Relaxed structures: Sc3HfAg4

The Sc and Hf atoms of Sc3HfAg4 were arranged in different patterns on the sites that they share. All patterns used one cell of 16 atoms with 8 of these sites, and the atoms and the lattice relaxed.

Sc3HfAg4 (I4/mmm), I4/mmm order with 50% unlike pairs, relaxed in PBEsol:
{"group": "I4/mmm", "cell": {"a": 4.796, "c": 26.802}, "sites": [["Ag", "4c", 0, 0.5, 0], ["Ag", "4d", 0, 0.5, 0.25], ["Ag", "8g", 0, 0.5, 0.126], ["Hf", "4e", 0, 0, 0.1869], ["Sc", "4e", 0, 0, 0.0629], ["Sc", "4e", 0, 0, 0.3117], ["Sc", "4e", 0, 0, 0.4376]]}

Sc3HfAg4 (I4/mmm), I4/mmm order with 42% unlike pairs, relaxed in r2SCAN:
{"group": "I4/mmm", "cell": {"a": 4.847, "c": 27.025}, "sites": [["Ag", "4c", 0, 0.5, 0], ["Ag", "4d", 0, 0.5, 0.25], ["Ag", "8g", 0, 0.5, 0.1234], ["Hf", "4e", 0, 0, 0.4384], ["Sc", "4e", 0, 0, 0.0628], ["Sc", "4e", 0, 0, 0.1878], ["Sc", "4e", 0, 0, 0.3132]]}

Sc3HfAg4 (I4/mmm), I4/mmm order with 42% unlike pairs, relaxed in PBEsol:
{"group": "I4/mmm", "cell": {"a": 4.803, "c": 26.732}, "sites": [["Ag", "4c", 0, 0.5, 0], ["Ag", "4d", 0, 0.5, 0.25], ["Ag", "8g", 0, 0.5, 0.1239], ["Hf", "4e", 0, 0, 0.4385], ["Sc", "4e", 0, 0, 0.0628], ["Sc", "4e", 0, 0, 0.188], ["Sc", "4e", 0, 0, 0.3134]]}
